Relaxed structures: TlPdF3

In TlPdF3, one Tl atom in 8 was replaced by In or Hg. All runs used one cell of 40 atoms, in which the atoms and the lattice relaxed.

In substituting for Tl in TlPdF3 (Pm-3m), 1 in 8, relaxed in r2SCAN:
{"group": "Pm-3m", "cell": {"a": 8.546}, "sites": [["F", "12i", 0, 0.2499, 0.2499], ["F", "12j", 0.25, 0.25, 0.5], ["In", "1a", 0, 0, 0], ["Pd", "8g", 0.25, 0.25, 0.25], ["Tl", "1b", 0.5, 0.5, 0.5], ["Tl", "3c", 0, 0.5, 0.5], ["Tl", "3d", 0, 0, 0.5]]}

In substituting for Tl in TlPdF3 (Pm-3m), 1 in 8, relaxed in PBEsol:
{"group": "Pm-3m", "cell": {"a": 8.506}, "sites": [["F", "12i", 0, 0.2497, 0.2497], ["F", "12j", 0.25, 0.25, 0.5], ["In", "1a", 0, 0, 0], ["Pd", "8g", 0.2499, 0.2499, 0.2499], ["Tl", "1b", 0.5, 0.5, 0.5], ["Tl", "3c", 0, 0.5, 0.5], ["Tl", "3d", 0, 0, 0.5]]}

In substituting for Tl in TlPdF3 (Pm-3m), 1 in 8, relaxed in r2SCAN+SOC:
{"group": "Pm-3m", "cell": {"a": 8.547}, "sites": [["F", "12i", 0, 0.25, 0.25], ["F", "12j", 0.25, 0.25, 0.5], ["In", "1a", 0, 0, 0], ["Pd", "8g", 0.25, 0.25, 0.25], ["Tl", "1b", 0.5, 0.5, 0.5], ["Tl", "3c", 0, 0.5, 0.5], ["Tl", "3d", 0, 0, 0.5]]}

In substituting for Tl in TlPdF3 (Pm-3m), 1 in 8, relaxed in HSE06:
{"group": "Pm-3m", "cell": {"a": 8.592}, "sites": [["F", "12i", 0, 0.2498, 0.2498], ["F", "12j", 0.25, 0.25, 0.5], ["In", "1a", 0, 0, 0], ["Pd", "8g", 0.2499, 0.2499, 0.2499], ["Tl", "1b", 0.5, 0.5, 0.5], ["Tl", "3c", 0, 0.5, 0.5], ["Tl", "3d", 0, 0, 0.5]]}

Hg substituting for Tl in TlPdF3 (Pm-3m), 1 in 8, relaxed in r2SCAN:
{"group": "Pm-3m", "cell": {"a": 8.511}, "sites": [["F", "12i", 0, 0.2603, 0.2603], ["F", "12j", 0.2505, 0.2505, 0.5], ["Hg", "1a", 0, 0, 0], ["Pd", "8g", 0.2497, 0.2497, 0.2497], ["Tl", "1b", 0.5, 0.5, 0.5], ["Tl", "3c", 0, 0.5, 0.5], ["Tl", "3d", 0, 0, 0.5]]}

Hg substituting for Tl in TlPdF3 (Pm-3m), 1 in 8, relaxed in PBEsol:
{"group": "Pm-3m", "cell": {"a": 8.473}, "sites": [["F", "12i", 0, 0.2604, 0.2604], ["F", "12j", 0.2507, 0.2507, 0.5], ["Hg", "1a", 0, 0, 0], ["Pd", "8g", 0.2496, 0.2496, 0.2496], ["Tl", "1b", 0.5, 0.5, 0.5], ["Tl", "3c", 0, 0.5, 0.5], ["Tl", "3d", 0, 0, 0.5]]}

Hg substituting for Tl in TlPdF3 (Pm-3m), 1 in 8, relaxed in r2SCAN+SOC:
{"group": "Pm-3m", "cell": {"a": 8.512}, "sites": [["F", "12i", 0, 0.2604, 0.2604], ["F", "12j", 0.2505, 0.2505, 0.5], ["Hg", "1a", 0, 0, 0], ["Pd", "8g", 0.2497, 0.2497, 0.2497], ["Tl", "1b", 0.5, 0.5, 0.5], ["Tl", "3c", 0, 0.5, 0.5], ["Tl", "3d", 0, 0, 0.5]]}

Hg substituting for Tl in TlPdF3 (Pm-3m), 1 in 8, relaxed in HSE06:
{"group": "Pm-3m", "cell": {"a": 8.554}, "sites": [["F", "12i", 0, 0.2595, 0.2595], ["F", "12j", 0.2505, 0.2505, 0.5], ["Hg", "1a", 0, 0, 0], ["Pd", "8g", 0.2499, 0.2499, 0.2499], ["Tl", "1b", 0.5, 0.5, 0.5], ["Tl", "3c", 0, 0.5, 0.5], ["Tl", "3d", 0, 0, 0.5]]}
